Relaxed structures: CrB2

In CrB2, every Cr atom was replaced by Nb, Mo or Ta. Each began in the structure of CrB2, and the atoms and the lattice relaxed within its symmetry.

CrB2 (P63/mmc), relaxed in LDA (GPAW):
{"group": "P6_3/mmc", "cell": {"a": 2.869, "c": 12.611}, "sites": [["B", "2b", 0, 0, 0.25], ["B", "2c", "1/3", "2/3", 0.25], ["B", "4f", "1/3", "2/3", 0.0251], ["Cr", "4f", "1/3", "2/3", 0.6388]]}

CrB2 (P63/mmc), relaxed in r2SCAN-L (VASP):
{"group": "P6_3/mmc", "cell": {"a": 2.905, "c": 12.796}, "sites": [["B", "2b", 0, 0, 0.25], ["B", "2c", "1/3", "2/3", 0.25], ["B", "4f", "1/3", "2/3", 0.0247], ["Cr", "4f", "1/3", "2/3", 0.6385]]}

CrB2 (P63/mmc), relaxed in HISS (our DFT code):
{"group": "P6_3/mmc", "cell": {"a": 2.872, "c": 12.514}, "sites": [["B", "2b", 0, 0, 0.25], ["B", "2c", "1/3", "2/3", 0.25], ["B", "4f", "1/3", "2/3", 0.0275], ["Cr", "4f", "1/3", "2/3", 0.6398]]}

NbB2 (P63/mmc), relaxed in LDA (GPAW):
{"group": "P6_3/mmc", "cell": {"a": 3.017, "c": 14.46}, "sites": [["B", "2b", 0, 0, 0.25], ["B", "2c", "1/3", "2/3", 0.25], ["B", "4f", "1/3", "2/3", 0.0196], ["Nb", "4f", "1/3", "2/3", 0.6357]]}

NbB2 (P63/mmc), relaxed in r2SCAN-L (VASP):
{"group": "P6_3/mmc", "cell": {"a": 3.052, "c": 14.697}, "sites": [["B", "2b", 0, 0, 0.25], ["B", "2c", "1/3", "2/3", 0.25], ["B", "4f", "1/3", "2/3", 0.0192], ["Nb", "4f", "1/3", "2/3", 0.6349]]}

MoB2 (P63/mmc), relaxed in LDA (GPAW):
{"group": "P6_3/mmc", "cell": {"a": 2.978, "c": 13.779}, "sites": [["B", "2b", 0, 0, 0.25], ["B", "2c", "1/3", "2/3", 0.25], ["B", "4f", "1/3", "2/3", 0.0228], ["Mo", "4f", "1/3", "2/3", 0.6363]]}

MoB2 (P63/mmc), relaxed in r2SCAN-L (VASP):
{"group": "P6_3/mmc", "cell": {"a": 3.015, "c": 13.996}, "sites": [["B", "2b", 0, 0, 0.25], ["B", "2c", "1/3", "2/3", 0.25], ["B", "4f", "1/3", "2/3", 0.0225], ["Mo", "4f", "1/3", "2/3", 0.6358]]}

MoB2 (P63/mmc), relaxed in HSE06 (our DFT code):
{"group": "P6_3/mmc", "cell": {"a": 3.007, "c": 13.785}, "sites": [["B", "2b", 0, 0, 0.25], ["B", "2c", "1/3", "2/3", 0.25], ["B", "4f", "1/3", "2/3", 0.0237], ["Mo", "4f", "1/3", "2/3", 0.637]]}

TaB2 (P63/mmc), relaxed in LDA (GPAW):
{"group": "P6_3/mmc", "cell": {"a": 3.01, "c": 14.42}, "sites": [["B", "2b", 0, 0, 0.25], ["B", "2c", "1/3", "2/3", 0.25], ["B", "4f", "1/3", "2/3", 0.0201], ["Ta", "4f", "1/3", "2/3", 0.6352]]}

TaB2 (P63/mmc), relaxed in r2SCAN-L (VASP):
{"group": "P6_3/mmc", "cell": {"a": 3.043, "c": 14.637}, "sites": [["B", "2b", 0, 0, 0.25], ["B", "2c", "1/3", "2/3", 0.25], ["B", "4f", "1/3", "2/3", 0.0198], ["Ta", "4f", "1/3", "2/3", 0.6345]]}

TaB2 (P63/mmc), relaxed in HISS (our DFT code):
{"group": "P6_3/mmc", "cell": {"a": 3.029, "c": 14.486}, "sites": [["B", "2b", 0, 0, 0.25], ["B", "2c", "1/3", "2/3", 0.25], ["B", "4f", "1/3", "2/3", 0.0199], ["Ta", "4f", "1/3", "2/3", 0.6349]]}

TaB2 (P63/mmc), relaxed in HSE06 (our DFT code):
{"group": "P6_3/mmc", "cell": {"a": 3.038, "c": 14.539}, "sites": [["B", "2b", 0, 0, 0.25], ["B", "2c", "1/3", "2/3", 0.25], ["B", "4f", "1/3", "2/3", 0.02], ["Ta", "4f", "1/3", "2/3", 0.6349]]}

MoB2 (P63/mmc), held on the lattice of CrB2, relaxed in r2SCAN (our DFT code):
{"group": "P6_3/mmc", "cell": {"a": 2.901, "c": 12.734}, "sites": [["B", "2b", 0, 0, 0.25], ["B", "2c", "1/3", "2/3", 0.25], ["B", "4f", "1/3", "2/3", 0.0248], ["Mo", "4f", "1/3", "2/3", 0.6377]]}

MoB2 (P63/mmc), held on the lattice of CrB2, relaxed in PBEsol (our DFT code):
{"group": "P6_3/mmc", "cell": {"a": 2.891, "c": 12.704}, "sites": [["B", "2b", 0, 0, 0.25], ["B", "2c", "1/3", "2/3", 0.25], ["B", "4f", "1/3", "2/3", 0.025], ["Mo", "4f", "1/3", "2/3", 0.6376]]}

MoB2 (P63/mmc), held on the lattice of CrB2, relaxed in LDA (GPAW):
{"group": "P6_3/mmc", "cell": {"a": 2.869, "c": 12.611}, "sites": [["B", "2b", 0, 0, 0.25], ["B", "2c", "1/3", "2/3", 0.25], ["B", "4f", "1/3", "2/3", 0.0248], ["Mo", "4f", "1/3", "2/3", 0.6376]]}

MoB2 (P63/mmc), held on the lattice of CrB2, relaxed in r2SCAN-L (VASP):
{"group": "P6_3/mmc", "cell": {"a": 2.905, "c": 12.797}, "sites": [["B", "2b", 0, 0, 0.25], ["B", "2c", "1/3", "2/3", 0.25], ["B", "4f", "1/3", "2/3", 0.0246], ["Mo", "4f", "1/3", "2/3", 0.6374]]}

MoB2 (P63/mmc), held on the lattice of CrB2, relaxed in HSE06 (our DFT code):
{"group": "P6_3/mmc", "cell": {"a": 2.885, "c": 12.61}, "sites": [["B", "2b", 0, 0, 0.25], ["B", "2c", "1/3", "2/3", 0.25], ["B", "4f", "1/3", "2/3", 0.0253], ["Mo", "4f", "1/3", "2/3", 0.6378]]}
